Relaxed structures: PbGe3

In PbGe3, a fraction x of the Pb atoms was replaced by Si. Every composition used one cell of 8 atoms with 2 of these sites, and the atoms and the lattice relaxed.

PbGe3 (I-42d), relaxed in SCAN (VASP):
{"group": "I-42d", "cell": {"a": 6.019, "c": 11.907}, "sites": [["Ge", "4b", 0, 0, 0.5], ["Ge", "8d", 0.2154, 0.25, 0.625], ["Pb", "4a", 0, 0, 0]]}

PbGe3 (I-42d), relaxed in LDA (CP2K):
{"group": "I-42d", "cell": {"a": 5.884, "c": 11.68}, "sites": [["Ge", "4b", 0, 0, 0.5], ["Ge", "8d", 0.2185, 0.25, 0.625], ["Pb", "4a", 0, 0, 0]]}

PbSiGe6 (I-4), relaxed in SCAN (VASP):
{"group": "I-4", "cell": {"a": 5.796, "c": 11.594}, "sites": [["Ge", "2b", 0, 0, 0.5], ["Ge", "2d", 0, 0.5, 0.75], ["Ge", "8g", 0.2287, 0.7621, 0.3674], ["Pb", "2a", 0, 0, 0], ["Si", "2c", 0, 0.5, 0.25]]}

PbSiGe6 (I-4), relaxed in HSE06 (our DFT code):
{"group": "I-4", "cell": {"a": 5.8, "c": 11.592}, "sites": [["Ge", "2b", 0, 0, 0.5], ["Ge", "2d", 0, 0.5, 0.75], ["Ge", "8g", 0.2294, 0.7618, 0.3677], ["Pb", "2a", 0, 0, 0], ["Si", "2c", 0, 0.5, 0.25]]}

PbSiGe6 (I-4), relaxed in LDA (CP2K):
{"group": "I-4", "cell": {"a": 5.699, "c": 11.385}, "sites": [["Ge", "2b", 0, 0, 0.5], ["Ge", "2d", 0, 0.5, 0.75], ["Ge", "8g", 0.2309, 0.7614, 0.3683], ["Pb", "2a", 0, 0, 0], ["Si", "2c", 0, 0.5, 0.25]]}

SiGe3 (I-42d), relaxed in LDA (CP2K):
{"group": "I-42d", "cell": {"a": 5.535, "c": 11.07}, "sites": [["Ge", "4b", 0, 0, 0.5], ["Ge", "8d", 0.2431, 0.25, 0.125], ["Si", "4a", 0, 0, 0]]}
